Relaxed structures: CoCu4

Films of CoCu4 were cut with (0001) or (10-11) faces. Each has the bulk's composition, and bare surfaces. Indices refer to the conventional cell of the ordered crystal (R-3m). On the cubic axes of the simpler crystal in which Co and Cu aren't told apart, (0001) is of the type {111} and (10-11) is of the type {733}. The in-plane lattice was held at the bulk's, and all atoms relaxed.

CoCu4 (R-3m), spin-polarized, relaxed in PBEsol:
{"group": "R-3m", "cell": {"a": 2.495, "c": 30.923}, "sites": [["Co", "3a", 0, 0, 0], ["Cu", "6c", 0, 0, 0.2002], ["Cu", "6c", 0, 0, 0.3995]]}

The (0001) surface of CoCu4 (R-3m), 10.3 Å film, spin-polarized, relaxed in r2SCAN:
5
Lattice="2.5069 0 0 -1.2534 2.171 0 0 0 21.2439" pbc="T T F"
Cu 0 0 6.47
Cu 1.253 0.724 8.533
Co 0 1.447 10.622
Cu 0 0 12.711
Cu 1.253 0.724 14.774

The (0001) surface of CoCu4 (R-3m), 10.3 Å film, spin-polarized, relaxed in PBEsol:
5
Lattice="2.4953 0 0 -1.2477 2.161 0 0 0 21.2439" pbc="T T F"
Cu 0 0 6.527
Cu 1.248 0.72 8.58
Co 0 1.441 10.622
Cu 0 0 12.664
Cu 1.248 0.72 14.717

The (10-11) surface of CoCu4 (R-3m), 8.6 Å film, spin-polarized, relaxed in r2SCAN:
20
Lattice="10.524 0.0057 0 -0.2999 2.4889 0 0 0 21.1833" pbc="T T F"
Cu 8.095 2.238 6.588
Cu 4.064 0.49 6.973
Co 10.18 1.227 7.495
Cu 5.887 1.972 7.725
Cu 1.869 0.225 8.105
Cu 7.993 0.963 8.687
Cu 3.71 1.71 9.055
Co 9.925 2.458 9.53
Cu 5.875 0.708 9.952
Cu 1.581 1.453 10.327
Cu 7.74 2.195 10.857
Cu 3.746 0.451 11.231
Co 9.92 1.195 11.653
Cu 5.611 1.939 12.128
Cu 1.627 0.196 12.496
Cu 7.752 0.934 13.079
Cu 3.434 1.676 13.458
Co 9.664 2.427 13.688
Cu 5.557 0.67 14.211
Cu 1.226 1.41 14.595

The (10-11) surface of CoCu4 (R-3m), 8.6 Å film, spin-polarized, relaxed in PBEsol:
20
Lattice="10.4079 -0.0025 0 -0.2985 2.4774 0 0 0 21.1833" pbc="T T F"
Cu 8.069 2.229 6.651
Cu 4.047 0.488 6.966
Co 10.112 1.219 7.55
Cu 5.86 1.963 7.734
Cu 1.871 0.226 8.083
Cu 7.936 0.956 8.738
Cu 3.687 1.701 9.048
Co 9.822 2.44 9.546
Cu 5.822 0.702 9.964
Cu 1.554 1.444 10.291
Cu 7.661 2.18 10.892
Cu 3.692 0.445 11.22
Co 9.801 1.181 11.637
Cu 5.528 1.923 12.135
Cu 1.578 0.19 12.445
Cu 7.642 0.921 13.1
Cu 3.355 1.661 13.449
Co 9.511 2.403 13.633
Cu 5.466 0.659 14.217
Cu 1.146 1.395 14.532
